Relaxed structures: Ba2InGaO5

In Ba2InGaO5, a fraction x of the Ba atoms was replaced by Sr. Every composition used one cell of 18 atoms with 4 of these sites, and the atoms and the lattice relaxed.

Ba2InGaO5 (Ima2), relaxed in PBEsol (VASP):
{"group": "Ima2", "cell": {"a": 15.44, "b": 6.12, "c": 5.916}, "sites": [["Ba", "8c", 0.1186, 0.0059, 0.9943], ["Ga", "4b", 0.25, 0.5639, 0.9936], ["In", "4a", 0, 0, 0.4964], ["O", "4b", 0.25, 0.729, 0.7272], ["O", "8c", 0.0124, 0.7481, 0.7446], ["O", "8c", 0.1456, 0.0747, 0.5054]]}
